Relaxed structures: Ba3SrSn2O6

In Ba3SrSn2O6, every Sn atom was replaced by Ge or Pb. Each began in the structure of Ba3SrSn2O6, and the atoms and the lattice relaxed within its symmetry.

Ba3SrSn2O6 (P-3m1), unstable to distortion according to a learned potential, relaxed in PBEsol:
{"group": "P-3m1", "cell": {"a": 6.213, "c": 7.005}, "sites": [["Ba", "1a", 0, 0, 0], ["Ba", "2d", "1/3", "2/3", 0.3854], ["O", "6i", 0.1765, 0.3529, 0.705], ["Sn", "2d", "1/3", "2/3", 0.8669], ["Sr", "1b", 0, 0, 0.5]]}

Ba3SrSn2O6 (P-3m1), unstable to distortion according to a learned potential, relaxed in r2SCAN:
{"group": "P-3m1", "cell": {"a": 6.257, "c": 7.098}, "sites": [["Ba", "1a", 0, 0, 0], ["Ba", "2d", "1/3", "2/3", 0.3819], ["O", "6i", 0.1772, 0.3543, 0.7043], ["Sn", "2d", "1/3", "2/3", 0.8618], ["Sr", "1b", 0, 0, 0.5]]}

Ba3SrSn2O6 (P-3m1), unstable to distortion according to a learned potential, relaxed in r2SCAN+rVV10:
{"group": "P-3m1", "cell": {"a": 6.216, "c": 7.069}, "sites": [["Ba", "1a", 0, 0, 0], ["Ba", "2d", "1/3", "2/3", 0.3817], ["O", "6i", 0.1769, 0.3538, 0.705], ["Sn", "2d", "1/3", "2/3", 0.8639], ["Sr", "1b", 0, 0, 0.5]]}

Ba3SrGe2O6 (P-3m1), unstable to distortion according to a learned potential, relaxed in PBEsol:
{"group": "P-3m1", "cell": {"a": 6.026, "c": 6.941}, "sites": [["Ba", "1a", 0, 0, 0], ["Ba", "2d", "1/3", "2/3", 0.3622], ["Ge", "2d", "1/3", "2/3", 0.8438], ["O", "6i", 0.1811, 0.3622, 0.7067], ["Sr", "1b", 0, 0, 0.5]]}

Ba3SrGe2O6 (P-3m1), unstable to distortion according to a learned potential, relaxed in r2SCAN:
{"group": "P-3m1", "cell": {"a": 6.061, "c": 7.029}, "sites": [["Ba", "1a", 0, 0, 0], ["Ba", "2d", "1/3", "2/3", 0.3585], ["Ge", "2d", "1/3", "2/3", 0.8392], ["O", "6i", 0.182, 0.364, 0.7062], ["Sr", "1b", 0, 0, 0.5]]}

Ba3SrGe2O6 (P-3m1), unstable to distortion according to a learned potential, relaxed in r2SCAN+rVV10:
{"group": "P-3m1", "cell": {"a": 6.028, "c": 6.997}, "sites": [["Ba", "1a", 0, 0, 0], ["Ba", "2d", "1/3", "2/3", 0.3586], ["Ge", "2d", "1/3", "2/3", 0.8412], ["O", "6i", 0.1817, 0.3634, 0.7068], ["Sr", "1b", 0, 0, 0.5]]}

Ba3SrPb2O6 (P-3m1), unstable to distortion according to a learned potential, relaxed in PBEsol:
{"group": "P-3m1", "cell": {"a": 6.328, "c": 6.942}, "sites": [["Ba", "1a", 0, 0, 0], ["Ba", "2d", "1/3", "2/3", 0.4045], ["O", "6i", 0.1745, 0.3491, 0.7065], ["Pb", "2d", "1/3", "2/3", 0.888], ["Sr", "1b", 0, 0, 0.5]]}

Ba3SrPb2O6 (P-3m1), unstable to distortion according to a learned potential, relaxed in r2SCAN:
{"group": "P-3m1", "cell": {"a": 6.371, "c": 7.027}, "sites": [["Ba", "1a", 0, 0, 0], ["Ba", "2d", "1/3", "2/3", 0.4017], ["O", "6i", 0.1752, 0.3504, 0.7061], ["Pb", "2d", "1/3", "2/3", 0.8839], ["Sr", "1b", 0, 0, 0.5]]}

Ba3SrPb2O6 (P-3m1), unstable to distortion according to a learned potential, relaxed in r2SCAN+rVV10:
{"group": "P-3m1", "cell": {"a": 6.323, "c": 7.0}, "sites": [["Ba", "1a", 0, 0, 0], ["Ba", "2d", "1/3", "2/3", 0.4003], ["O", "6i", 0.175, 0.3499, 0.7066], ["Pb", "2d", "1/3", "2/3", 0.8859], ["Sr", "1b", 0, 0, 0.5]]}

Ba3SrGe2O6 (P-3m1), held on the lattice of Ba3SrSn2O6, relaxed in HSE06:
{"group": "P-3m1", "cell": {"a": 6.265, "c": 7.072}, "sites": [["Ba", "1a", 0, 0, 0], ["Ba", "2d", "1/3", "2/3", 0.3642], ["Ge", "2d", "1/3", "2/3", 0.8314], ["O", "6i", 0.1841, 0.3681, 0.7021], ["Sr", "1b", 0, 0, 0.5]]}

Ba3SrGe2O6 (P-3m1), held on the lattice of Ba3SrSn2O6, relaxed in PBEsol:
{"group": "P-3m1", "cell": {"a": 6.213, "c": 7.005}, "sites": [["Ba", "1a", 0, 0, 0], ["Ba", "2d", "1/3", "2/3", 0.3669], ["Ge", "2d", "1/3", "2/3", 0.8368], ["O", "6i", 0.1828, 0.3655, 0.7028], ["Sr", "1b", 0, 0, 0.5]]}

Ba3SrGe2O6 (P-3m1), held on the lattice of Ba3SrSn2O6, relaxed in r2SCAN:
{"group": "P-3m1", "cell": {"a": 6.257, "c": 7.098}, "sites": [["Ba", "1a", 0, 0, 0], ["Ba", "2d", "1/3", "2/3", 0.3633], ["Ge", "2d", "1/3", "2/3", 0.8321], ["O", "6i", 0.1839, 0.3678, 0.7019], ["Sr", "1b", 0, 0, 0.5]]}

Ba3SrGe2O6 (P-3m1), held on the lattice of Ba3SrSn2O6, relaxed in r2SCAN+rVV10:
{"group": "P-3m1", "cell": {"a": 6.216, "c": 7.069}, "sites": [["Ba", "1a", 0, 0, 0], ["Ba", "2d", "1/3", "2/3", 0.3625], ["Ge", "2d", "1/3", "2/3", 0.834], ["O", "6i", 0.1834, 0.3669, 0.7028], ["Sr", "1b", 0, 0, 0.5]]}
